Crystal record: Fe4Co3Pd (I4/mmm)

The starting structure is that of CoFe (Pm-3m), with 1/4 of the Co replaced by Pd in one ordered arrangement.

The geometry is from PBEsol (420 eV cutoff) under symmetry constraints. Single-point runs followed with the hybrid HSE06. Values from the machine-learned potential PET-OMat-S follow a separate relaxation.

Computing times, on virtual CPUs of a shared AMD EPYC server
Method | k-points | One run
PBEsol | 9×9×9 | 80 s on 1 CPU
r2SCAN | 9×9×9 | 45 s on 2 CPUs
HSE06 | 9×9×9 | 50 s on 16 CPUs
HISS | 9×9×9 | 55 s on 16 CPUs
PET-OMat-S | n/a | under 1 s on 1 CPU
PBEsol+DMFT (w2dynamics) | 10×10×10 | not given
One run is the wall time to compute the 8-atom cell from scratch, at fixed geometry with those k-points, plus any analysis of its bands, orbitals and charges, which differs between methods. DMFT's k-points and times are for primitive cells, which can have fewer atoms, and one run covers its bands and all the iterations of its loop.

HSE06 tends to make a metal's bands too wide and its moments too large, so a GGA is often nearer to measurement. Bulk Fe4Co3Pd was computed with parallel spins. At its relaxed geometry under PBEsol, one antiparallel start ends about 60 meV per magnetic atom higher, and no other order was tried.

The crystal is tetragonal (I4/mmm). Its primitive cell in fractional coordinates:
a, b, c = 3.829, 3.829, 6.874 Å; α, β, γ = 73.83°, 106.17°, 90°
Fe 0.1331 0.3669 0.2662
Fe 0.3669 0.1331 0.7338
Fe 0.6331 0.8669 0.2662
Fe 0.8669 0.6331 0.7338
Co 0.2514 0.7486 0.5028
Co 0.5 0.5 0
Co 0.7486 0.2514 0.4972
Pd 0 0 0

Formation energy (eV/atom): PBEsol gives 0.040, PET-OMat-S gives 0.009
Spin moment per atom (μB): PBEsol gives 2.02, HSE06 gives 2.30
Volume per atom (Å³): PBEsol gives 11.58, PET-OMat-S gives 12.16
Bulk modulus (GPa): PBEsol gives 210, PET-OMat-S gives 173

It has no band gap in PBEsol, and the states at the Fermi level are mainly Fe d and Co d. It has none in HSE06 or HISS either. r2SCAN in a DFT program disagrees on the formation energy, giving −0.127 eV/atom. The force field EAM has no result, as it relaxes the parent to another structure. Dynamical mean-field theory (PBEsol+DMFT in w2dynamics; U = 7.3 eV and J = 0.88 eV on Co d; U = 6.6 eV and J = 0.82 eV on Fe d; U = 5.1 eV and J = 0.7 eV on Pd d) describes the paramagnet at 600 K. Such results depend on U and J. The paramagnet is a bad metal, in which d electrons of Fe scatter too strongly to form quasiparticles, so it has no mass enhancement. It has unscreened d moments of up to 2.3 μB.

At 0 K, PBEsol finds no imaginary vibration at the zone centre, though PET-OMat-S finds it unstable, with imaginary vibration in a supercell of 64 atoms (down to 29i cm⁻¹). In PBEsol it is unstable against its elements.